Cubic MgMnTi4O8 from first principles

MgMnTi4O8 was modelled from MgNiCr4O8 (I-4m2; itself made from NiCr2O4 by substitution) by replacing Cr by Ti, then replacing Ni by Mn.

How was it computed?
Structure relaxed by PBEsol in the program VASP. Relaxed separately: the machine-learned potential MACE-MPA-0.

Computing times, on virtual CPUs of a shared server
Method | k-points | One run
PBEsol (VASP) | 7×7×7 | 2.2 min on 4 CPUs
MACE-MPA-0 | n/a | under 1 s on 1 CPU
One run is the wall time to compute the 14-atom cell from scratch, at fixed geometry with those k-points, plus any analysis of its bands, orbitals and charges, which differs between methods.

The density of states is a broadened average over interpolated bands, and can be 20% or more from the value at the Fermi level itself. PBEsol often misses the gap of magnetic compounds like this one. The formation energy's elemental references include antiferromagnetic fcc Mn. The spins were started parallel, and another order may lie lower.

Where are the atoms?
Cubic, F-43m (No. 216), with a = 8.443 Å
O 16e (0.117, 0.117, 0.383), 16e (0.135, 0.135, 0.865)
Mg 4a (0, 0, 0)
Ti 16e (0.123, 0.123, 0.623)
Mn 4c (1/4, 1/4, 1/4)

What is known of its stability?
At 0 K, MACE-MPA-0 finds no imaginary vibration at the zone centre.

What does the calculation predict?
Property | PBEsol | MACE-MPA-0
Formation energy (eV/atom) | −2.761 | n/a
Spin moment per atom (μB) | 0.24 | n/a
Volume per atom (Å³) | 10.75 | 11.38
Bulk modulus (GPa) | n/a | 157
Density of states within 0.4 eV of E_F (states/eV per atom) | 0.50 | n/a

It has no band gap in PBEsol, and the states at the Fermi level are mainly Ti d.